Relaxed structures: PbSnZn2Te4

In PbSnZn2Te4, every Te atom was replaced by S or Se. Each began in the structure of PbSnZn2Te4, and the atoms and the lattice relaxed within its symmetry.

PbSnZn2Te4 (R3m), unstable to distortion according to a learned potential, relaxed in r2SCAN (VASP):
{"group": "R3m", "cell": {"a": 4.276, "c": 42.668}, "sites": [["Pb", "3a", 0, 0, 0.1295], ["Sn", "3a", 0, 0, 0.3694], ["Te", "3a", 0, 0, 0.2509], ["Te", "3a", 0, 0, 0.5106], ["Te", "3a", 0, 0, 0.7471], ["Te", "3a", 0, 0, 0.9909], ["Zn", "3a", 0, 0, 0.6214], ["Zn", "3a", 0, 0, 0.8802]]}

PbSnZn2Te4 (R3m), unstable to distortion according to a learned potential, relaxed in LDA (SIESTA):
{"group": "R3m", "cell": {"a": 4.217, "c": 41.974}, "sites": [["Pb", "3a", 0, 0, 0.8703], ["Sn", "3a", 0, 0, 0.6307], ["Te", "3a", 0, 0, 0.0094], ["Te", "3a", 0, 0, 0.2525], ["Te", "3a", 0, 0, 0.489], ["Te", "3a", 0, 0, 0.7491], ["Zn", "3a", 0, 0, 0.1199], ["Zn", "3a", 0, 0, 0.379]]}

PbSnZn2S4 (R3m), unstable to distortion according to a learned potential, relaxed in LDA (SIESTA):
{"group": "R3m", "cell": {"a": 3.79, "c": 38.024}, "sites": [["Pb", "3a", 0, 0, 0.1305], ["S", "3a", 0, 0, 0.251], ["S", "3a", 0, 0, 0.514], ["S", "3a", 0, 0, 0.7475], ["S", "3a", 0, 0, 0.9881], ["Sn", "3a", 0, 0, 0.368], ["Zn", "3a", 0, 0, 0.6199], ["Zn", "3a", 0, 0, 0.881]]}

PbSnZn2Se4 (R3m), unstable to distortion according to a learned potential, relaxed in LDA (SIESTA):
{"group": "R3m", "cell": {"a": 3.962, "c": 39.667}, "sites": [["Pb", "3a", 0, 0, 0.8698], ["Se", "3a", 0, 0, 0.0112], ["Se", "3a", 0, 0, 0.2522], ["Se", "3a", 0, 0, 0.4874], ["Se", "3a", 0, 0, 0.7493], ["Sn", "3a", 0, 0, 0.6313], ["Zn", "3a", 0, 0, 0.1195], ["Zn", "3a", 0, 0, 0.3794]]}
